Relaxed structures: AgOF

Films of AgOF with (010) faces were cut to different thicknesses. Each has the bulk's composition, and bare surfaces. Indices refer to the conventional cell of the ordered crystal (C2/m). The in-plane lattice was held at the bulk's, and all atoms relaxed.

AgOF (C2/m), relaxed in r2SCAN+D3(BJ):
{"group": "C2/m", "cell": {"a": 4.766, "b": 4.784, "c": 7.541, "beta": 100.36}, "sites": [["Ag", "4i", 0.2004, 0, 0.3192], ["F", "4i", 0.2133, 0.5, 0.373], ["O", "4i", 0.1325, 0, 0.0346]]}

The (010) surface of AgOF (C2/m), 4.8 Å film, relaxed in r2SCAN:
12
Lattice="7.6004 0.0333 0 -0.9639 4.7109 0 0 0 15.3888" pbc="T T F"
F 2.631 0.987 6.372
F 4.008 3.754 6.372
Ag 4.791 1.481 6.555
Ag 1.847 3.26 6.555
O 6.903 1.794 6.865
O -0.265 2.949 6.865
O 0.217 0.594 8.524
O 6.42 4.149 8.524
Ag 2.328 0.906 8.834
Ag 4.309 3.838 8.834
F 4.489 1.4 9.017
F 2.148 3.344 9.017

The (010) surface of AgOF (C2/m), 4.8 Å film, relaxed in PBEsol:
12
Lattice="7.54 0.0007 0 -0.9766 4.7483 0 0 0 15.3888" pbc="T T F"
F 2.643 1.047 6.35
F 3.911 3.798 6.351
Ag 4.756 1.512 6.599
Ag 1.803 3.305 6.595
O 6.836 1.787 6.859
O -0.27 2.981 6.862
O 0.217 0.586 8.53
O 6.346 4.14 8.526
Ag 2.296 0.861 8.79
Ag 4.274 3.817 8.794
F 4.41 1.326 9.039
F 2.165 3.324 9.038

The (010) surface of AgOF (C2/m), 4.8 Å film, relaxed in r2SCAN+D3(BJ):
12
Lattice="7.5434 0.0935 0 -0.9192 4.6778 0 0 0 15.3888" pbc="T T F"
F 2.609 1.004 6.367
F 4.016 3.763 6.366
Ag 4.771 1.499 6.547
Ag 1.854 3.268 6.547
O 6.874 1.834 6.844
O -0.25 2.935 6.844
O 0.211 0.596 8.545
O 6.415 4.174 8.545
Ag 2.314 0.932 8.842
Ag 4.312 3.841 8.842
F 4.476 1.426 9.022
F 2.149 3.345 9.023

The (010) surface of AgOF (C2/m), 7.2 Å film, relaxed in r2SCAN:
18
Lattice="7.6004 0.0333 0 -0.9639 4.7109 0 0 0 17.7773" pbc="T T F"
F 2.649 0.998 6.446
F 3.989 3.749 6.444
Ag 4.827 1.467 6.494
Ag 1.809 3.279 6.497
O 6.922 1.781 6.714
O -0.286 2.967 6.719
O 0.149 0.614 8.887
Ag 2.255 0.936 8.89
F 4.484 1.377 8.892
F 2.154 3.365 8.885
Ag 4.383 3.806 8.888
O 6.488 4.128 8.89
O 6.924 1.775 11.059
O -0.284 2.961 11.063
F 2.649 0.993 11.333
Ag 4.829 1.463 11.28
Ag 1.811 3.275 11.283
F 3.989 3.744 11.331

The (010) surface of AgOF (C2/m), 7.2 Å film, relaxed in PBEsol:
18
Lattice="7.54 0.0007 0 -0.9766 4.7483 0 0 0 17.7773" pbc="T T F"
F 2.649 1 6.448
F 3.912 3.758 6.448
Ag 4.785 1.465 6.517
Ag 1.776 3.292 6.517
O 6.848 1.769 6.717
O -0.287 2.987 6.719
O 0.156 0.616 8.889
Ag 2.231 0.931 8.889
F 4.419 1.364 8.889
F 2.146 3.383 8.888
Ag 4.334 3.816 8.888
O 6.408 4.131 8.888
O 6.852 1.76 11.059
O -0.283 2.978 11.06
F 2.653 0.989 11.33
Ag 4.789 1.455 11.261
Ag 1.78 3.282 11.261
F 3.916 3.747 11.329

The (010) surface of AgOF (C2/m), 7.2 Å film, relaxed in r2SCAN+D3(BJ):
18
Lattice="7.5434 0.0935 0 -0.9192 4.6778 0 0 0 17.7773" pbc="T T F"
F 2.628 1.017 6.434
F 3.997 3.754 6.434
Ag 4.809 1.484 6.491
Ag 1.816 3.286 6.491
O 6.898 1.819 6.707
O -0.273 2.951 6.708
O 0.14 0.616 8.888
Ag 2.237 0.961 8.889
F 4.464 1.4 8.888
F 2.161 3.37 8.889
Ag 4.389 3.809 8.888
O 6.485 4.153 8.889
O 6.898 1.818 11.069
O -0.273 2.95 11.07
F 2.628 1.016 11.344
Ag 4.809 1.483 11.286
Ag 1.816 3.285 11.287
F 3.997 3.753 11.343

The (010) surface of AgOF (C2/m), 9.6 Å film, relaxed in r2SCAN:
24
Lattice="7.6004 0.0333 0 -0.9639 4.7109 0 0 0 20.1658" pbc="T T F"
F 2.625 0.96 6.364
F 4.013 3.741 6.363
Ag 4.782 1.464 6.482
Ag 1.855 3.24 6.485
O 6.903 1.777 6.674
O -0.267 2.936 6.675
O 0.219 0.579 8.293
O 6.417 4.142 8.295
Ag 2.305 0.893 8.796
Ag 4.33 3.843 8.794
F 4.558 1.425 8.984
F 2.078 3.313 8.986
F 2.562 0.962 11.182
F 4.078 3.784 11.18
Ag 4.815 1.493 11.369
Ag 1.827 3.255 11.372
O 6.901 1.807 11.873
O -0.261 2.955 11.871
O 0.217 0.609 13.492
O 6.423 4.162 13.491
Ag 2.339 0.922 13.683
Ag 4.301 3.857 13.68
F 4.495 1.426 13.802
F 2.143 3.356 13.803

The (010) surface of AgOF (C2/m), 9.6 Å film, relaxed in PBEsol:
24
Lattice="7.54 0.0007 0 -0.9766 4.7483 0 0 0 20.1658" pbc="T T F"
F 2.639 0.967 6.37
F 3.926 3.732 6.369
Ag 4.752 1.455 6.537
Ag 1.81 3.251 6.541
O 6.837 1.76 6.678
O -0.276 2.959 6.678
O 0.223 0.582 8.289
O 6.337 4.15 8.292
Ag 2.289 0.895 8.775
Ag 4.269 3.853 8.773
F 4.509 1.416 9.032
F 2.051 3.335 9.034
F 2.544 0.956 11.134
F 4.025 3.785 11.132
Ag 4.764 1.478 11.39
Ag 1.807 3.267 11.393
O 6.83 1.79 11.877
O -0.26 2.97 11.874
O 0.217 0.612 13.488
O 6.353 4.161 13.488
Ag 2.301 0.917 13.628
Ag 4.266 3.87 13.625
F 4.414 1.405 13.796
F 2.151 3.389 13.796

The (010) surface of AgOF (C2/m), 9.6 Å film, relaxed in r2SCAN+D3(BJ):
24
Lattice="7.5434 0.0935 0 -0.9192 4.6778 0 0 0 20.1658" pbc="T T F"
F 2.602 0.981 6.359
F 4.024 3.755 6.354
Ag 4.76 1.487 6.478
Ag 1.864 3.252 6.484
O 6.874 1.824 6.674
O -0.25 2.926 6.674
O 0.21 0.586 8.34
O 6.414 4.168 8.341
Ag 2.288 0.917 8.804
Ag 4.336 3.845 8.8
F 4.534 1.447 8.975
F 2.091 3.317 8.981
F 2.551 0.983 11.191
F 4.075 3.791 11.185
Ag 4.798 1.513 11.361
Ag 1.83 3.263 11.366
O 6.876 1.844 11.826
O -0.248 2.94 11.825
O 0.211 0.606 13.492
O 6.416 4.182 13.491
Ag 2.325 0.943 13.688
Ag 4.303 3.856 13.682
F 4.483 1.449 13.807
F 2.142 3.353 13.812
